Crystal record: Cs2CuMnF6 (R3m)

The starting structure is that of Cs2MnNiF6 (R3m), with Ni replaced by Cu.

VASP relaxed the atoms and the lattice in PBE+U, with PBE PAW potentials (F, Mn_pv, Cu, Cs_sv), a 520 eV cutoff, Gaussian smearing of 0.05 eV, U = 3.9 eV on Mn d and 4×4×4 k-points along the computed cell's own vectors. r2SCAN was run once at that geometry, with no U, from the same starting spins. The spins are collinear and spin–orbit coupling is left out, so no moment has an orbital part. An atom's moment is the part within a sphere round it, so the atoms' moments needn't add up to the cell's. In a test, such moments on V to Ni lay typically 0.2 to 0.4 μB from measured ordered moments. In a test, a search of spin orders like the one below ended with antiparallel spins for three in four known antiferromagnets, and with parallel ones for seven in eight ferromagnets.

Computing times, on virtual CPUs of a shared server
Method | k-points | Work | Runs | Total CPU time
PBE+U (VASP) | 4×4×4 | 1 cell of 20 atoms, relaxed | 9 | 16 h
r2SCAN (VASP) | 4×4×4 | 1 cell of 20 atoms, fixed geometry | 1 | 1.9 h
A total includes any relaxation, mostly from another method's geometry, and further runs for band edges, spin states, other properties or references, whose cells and meshes can differ.

A machine-learned potential finds that the relaxed structure, once disturbed, distorts and gains about 18 meV per atom or more. In a metal, r2SCAN tends to overstate moments. The PBE+U formation energy is against the pure elements, each relaxed by the same method but with no U on Mn. It includes the fitted corrections of Wang et al. (2021) that the Materials Project uses: −0.462 eV for each F and −1.668 eV for each Mn. In a test on known compounds, such values lay typically 0.05 eV per atom from measured enthalpies, and over 0.18 in one case of ten. It doesn't show whether the crystal is stable against other compounds.

Property | Method and value
Net spin moment of the 20-atom cell | PBE+U gives 2.00 μB, r2SCAN gives 2.00 μB
Formation energy | PBE+U gives −2.657 eV/atom
Volume | PBE+U gives 17.47 Å³ per atom

In PBE+U the state given has antiparallel spins that don't cancel, and no gap or one of under 0.1 eV. Its spins started with sizes of 5 μB on Mn and 1 μB on Cu. The crystal was first relaxed from a start with parallel spins, and two other patterns of signs were then tried at that geometry. The lower lay 35 meV per atom of Cu or Mn below the first state, so it was relaxed in its turn and is the one given. The first had parallel spins, with a net moment of 12.00 μB for this cell. An order that wasn't tried may lie lower. The relaxation kept the symmetry of the atoms and their starting spins. Any distortions of under 0.02 Å were then averaged out.

The crystal is trigonal (R3m). Its 20-atom cell in fractional coordinates:
a, b, c = 6.29, 6.29, 10.824 Å; α, β, γ = 90°, 106.89°, 120°
F 0.7978 0.3989 0.6292
F 0.2303 0.3989 0.6292
F 0.2303 0.8314 0.6292
F 0.1944 0.5972 0.3658
F 0.7686 0.5972 0.3658
F 0.7686 0.1715 0.3658
F 0.4128 0.2064 0.1184
F 0.912 0.2064 0.1184
F 0.912 0.7056 0.1184
F 0.5961 0.798 0.8841
F 0.0861 0.798 0.8841
F 0.0861 0.2881 0.8841
Mn 0.003 0.0015 0.0045
Mn 0.1863 0.5931 0.7794
Cu 0.9988 0.4994 0.4982
Cu 0.8142 0.4071 0.2214
Cs 0.7378 0.8689 0.6067
Cs 0.2595 0.1297 0.3892
Cs 0.4332 0.7166 0.1498
Cs 0.5721 0.286 0.8581

Spin moments in μB, in the same order of atoms:
PBE+U: 0.06 0.06 0.06 0.08 0.08 0.08 0.03 0.03 0.03 0.00 0.00 0.00 −4.60 4.66 0.73 0.64 0.00 0.00 0.00 0.00
r2SCAN: 0.06 0.06 0.06 0.07 0.07 0.07 0.02 0.02 0.02 0.00 0.00 0.00 −4.48 4.60 0.75 0.64 0.00 0.00 0.00 0.00